Co2Re2O7 (R-3m)

The starting structure is that of Cd2Re2O7 (Fd-3m), with Cd replaced by Co.

VASP relaxed the atoms and the lattice in PBE+U, with PBE PAW potentials (O, Co, Re), a 520 eV cutoff, Gaussian smearing of 0.05 eV, U = 3.32 eV on Co d and 4×4×4 k-points along the computed cell's own vectors. r2SCAN was run once at that geometry, with no U, from the same starting spins. The spins are collinear and spin–orbit coupling is left out, so no moment has an orbital part. An atom's moment is the part within a sphere round it, so the atoms' moments needn't add up to the cell's. In a test, such moments on V to Ni lay typically 0.2 to 0.4 μB from measured ordered moments. In a test, a search of spin orders like the one below ended with antiparallel spins for three in four known antiferromagnets, and with parallel ones for seven in eight ferromagnets.

Computing times, on virtual CPUs of a shared server
Method | k-points | Work | Runs | Total CPU time
PBE+U (VASP) | 4×4×4 | 1 cell of 22 atoms, relaxed | 14 | 11 h
r2SCAN (VASP) | 4×4×4 | 1 cell of 22 atoms, fixed geometry | 1 | 6.9 h
A total includes any relaxation, mostly from another method's geometry, and further runs for band edges, spin states, other properties or references, whose cells and meshes can differ.

A machine-learned potential finds that the relaxed structure, once disturbed, distorts and gains about 62 meV per atom or more. The relaxed crystal lies within 0.1 Å of the higher symmetry Fd-3m. In a test of crystals so near a higher symmetry, about one in twenty had stopped over 1 meV per atom short of its minimum. In a metal, r2SCAN tends to overstate moments. The PBE+U formation energy is against the pure elements, each relaxed by the same method but with no U on Co. It includes the fitted corrections of Wang et al. (2021) that the Materials Project uses: −0.687 eV for each O and −1.638 eV for each Co. In a test on known compounds, such values lay typically 0.05 eV per atom from measured enthalpies, and over 0.18 in one case of ten. It doesn't show whether the crystal is stable against other compounds.

The crystal is trigonal (R-3m). Its 22-atom cell in extended XYZ format, in Å:
22
Lattice="-0.0026 5.0358 5.0358 5.0358 -0.0026 5.0358 5.0358 5.0358 -0.0026" pbc="T T T"
O 5.04 5.04 5.04
O 7.546 7.546 7.546
O 5.022 5.022 8.021
O 2.516 2.516 0.473
O 5.037 2.041 5.037
O 8.021 5.022 5.022
O 2.041 5.037 5.037
O 5.022 8.021 5.022
O 5.037 5.037 2.041
O 0.473 2.516 2.516
O 4.568 2.528 2.528
O 2.528 2.528 4.568
O 2.528 4.568 2.528
O 2.516 0.473 2.516
Co 3.775 6.294 3.775
Co 3.775 3.775 6.294
Co 6.294 3.775 3.775
Co 6.293 6.293 6.293
Re 3.777 1.257 3.777
Re 3.777 3.777 1.257
Re 1.257 3.777 3.777
Re 1.259 1.259 1.259

Spin moments in μB, in the same order of atoms:
PBE+U: 0.00 0.00 0.07 0.05 0.05 0.07 0.05 0.07 0.05 0.05 0.07 0.07 0.07 0.05 −2.69 −2.69 −2.69 2.78 1.50 1.50 1.50 1.44
r2SCAN: −0.04 −0.04 0.06 0.03 0.03 0.06 0.03 0.06 0.03 0.03 0.06 0.06 0.06 0.03 −2.66 −2.66 −2.66 2.73 1.69 1.69 1.69 1.60

Property | Method and value
Net spin moment of the 22-atom cell | PBE+U gives 1.64 μB, r2SCAN gives 2.00 μB
Formation energy | PBE+U gives −1.533 eV/atom
Volume | PBE+U gives 11.62 Å³ per atom

In PBE+U the state given has antiparallel spins that don't cancel, and no gap or one of under 0.1 eV. Its spins started with sizes of 4 μB on Co. The crystal was first relaxed from a start with parallel spins, and two other patterns of signs were then tried at that geometry. The lower lay 96 meV per atom of Co below the first state, so it was relaxed in its turn and is the one given. The first had parallel spins, with a net moment of 12.38 μB for this cell. An order that wasn't tried may lie lower. The relaxation kept the symmetry of the atoms and their starting spins. Any distortions of under 0.02 Å were then averaged out. The crystal started in the space group Fd-3m and ended in R-3m. That change may belong to this one state at 0 K, and need not be seen in a sample.